Relaxed structures: Cd2Zn3S4Se

Biaxial strain was applied to Cd2Zn3S4Se in the (0001) plane. Positive strain is tensile. Indices refer to the conventional cell of the ordered crystal (R3m). The atoms and the rest of the lattice relaxed, so that the only stress is the imposed one.

Cd2Zn3S4Se (R3m), -1.2% biaxial strain in the (0001) plane, relaxed in PBEsol (VASP):
{"group": "R3m", "cell": {"a": 3.885, "c": 49.6}, "sites": [["Cd", "3a", 0, 0, 0.7402], ["Cd", "3a", 0, 0, 0.9961], ["S", "3a", 0, 0, 0.3082], ["S", "3a", 0, 0, 0.5189], ["S", "3a", 0, 0, 0.7905], ["S", "3a", 0, 0, 0.9136], ["Se", "3a", 0, 0, 0.0484], ["Zn", "3a", 0, 0, 0.2617], ["Zn", "3a", 0, 0, 0.4721], ["Zn", "3a", 0, 0, 0.8669]]}

Cd2Zn3S4Se (R3m), -2.4% biaxial strain in the (0001) plane, relaxed in PBEsol (VASP):
{"group": "R3m", "cell": {"a": 3.838, "c": 50.017}, "sites": [["Cd", "3a", 0, 0, 0.7406], ["Cd", "3a", 0, 0, 0.9964], ["S", "3a", 0, 0, 0.3079], ["S", "3a", 0, 0, 0.5186], ["S", "3a", 0, 0, 0.7903], ["S", "3a", 0, 0, 0.9133], ["Se", "3a", 0, 0, 0.0482], ["Zn", "3a", 0, 0, 0.2618], ["Zn", "3a", 0, 0, 0.4723], ["Zn", "3a", 0, 0, 0.8671]]}

Cd2Zn3S4Se (R3m), -3.6% biaxial strain in the (0001) plane, relaxed in PBEsol (VASP):
{"group": "R3m", "cell": {"a": 3.79, "c": 50.442}, "sites": [["Cd", "3a", 0, 0, 0.7409], ["Cd", "3a", 0, 0, 0.9967], ["S", "3a", 0, 0, 0.3076], ["S", "3a", 0, 0, 0.5184], ["S", "3a", 0, 0, 0.7901], ["S", "3a", 0, 0, 0.9131], ["Se", "3a", 0, 0, 0.0479], ["Zn", "3a", 0, 0, 0.262], ["Zn", "3a", 0, 0, 0.4726], ["Zn", "3a", 0, 0, 0.8674]]}

Cd2Zn3S4Se (R3m), -3.6% biaxial strain in the (0001) plane, other dimensions held, relaxed in PBEsol (VASP):
{"group": "R3m", "cell": {"a": 3.79, "c": 49.186}, "sites": [["Cd", "3a", 0, 0, 0.7408], ["Cd", "3a", 0, 0, 0.9964], ["S", "3a", 0, 0, 0.3077], ["S", "3a", 0, 0, 0.5187], ["S", "3a", 0, 0, 0.7906], ["S", "3a", 0, 0, 0.9133], ["Se", "3a", 0, 0, 0.0481], ["Zn", "3a", 0, 0, 0.2616], ["Zn", "3a", 0, 0, 0.4723], ["Zn", "3a", 0, 0, 0.8671]]}
